Trigonal Be3Hg3SeTe5 from first principles

This crystal was derived from Be3Zn3SeTe5 (P3m1; itself made from ZnTe by substitution) by replacing Zn by Hg.

Method
VASP relaxed the cell in PBEsol, with PBE PAW potentials (Be, Se, Te, Hg), a 450 eV cutoff, Gaussian smearing of 0.02 eV. A copy was also relaxed with the hybrid HSE06 (VASP) and the machine-learned potential MACE-MPA-0.

Computing times, on virtual CPUs of a shared Intel Xeon server
Method | k-points | One run
PBEsol (VASP) | 7×7×1 | 1.7 min on 1 CPU
r2SCAN (VASP) | 7×7×1 | 3.2 min on 2 CPUs
SCAN+rVV10 (VASP) | 7×7×1 | 3.1 min on 6 CPUs
HSEsol (VASP) | 4×4×1 | 2.8 min on 8 CPUs
HSE06 (VASP) | 4×4×1 | 2.1 min on 12 CPUs
MACE-MPA-0 | n/a | under 1 s on 1 CPU
One run is the wall time to compute the 12-atom cell from scratch, at fixed geometry with those k-points, plus any analysis of its bands, orbitals and charges, which differs between methods. Semilocal runs correct the energies, forces and stresses of HSEsol (VASP) and HSE06 (VASP) for a coarse k-mesh, and a single run's time leaves them out.

Spin-orbit coupling is left out of the properties listed below, though the crystal holds Hg and Te. The HSE06 k-mesh is coarse, which can put its gap about 0.1 eV off.

Structure
{"space_group": "P3m1 (No. 156)", "abc_angstrom": [4.203, 4.203, 21.251], "angles": [90, 90, 120], "sites": [["Be", "1b", 0.3333, 0.6667, 0.1816], ["Be", "1b", 0.3333, 0.6667, 0.5008], ["Be", "1a", 0, 0, 0.651], ["Hg", "1a", 0, 0, 0.018], ["Hg", "1a", 0, 0, 0.3364], ["Hg", "1b", 0.3333, 0.6667, 0.8269], ["Se", "1b", 0.3333, 0.6667, 0.2856], ["Te", "1a", 0, 0, 0.1471], ["Te", "1a", 0, 0, 0.4666], ["Te", "1b", 0.3333, 0.6667, 0.6159], ["Te", "1a", 0, 0, 0.7646], ["Te", "1b", 0.3333, 0.6667, 0.9554]]}

Properties
Method | Band gap (eV) | Formation energy (eV/atom) | Volume per atom (Å³) | Bulk modulus (GPa)
PBEsol | 0.00 | −0.187 | 27.09 | 49
HSE06 | 0.51 | −0.318 | 27.56 | n/a
MACE-MPA-0 | n/a | −0.214 | 28.45 | 47

It has no band gap in PBEsol.

Stability
At 0 K, PBEsol finds no imaginary vibration at the zone centre, though MACE-MPA-0 finds a vibration that is very soft or unstable.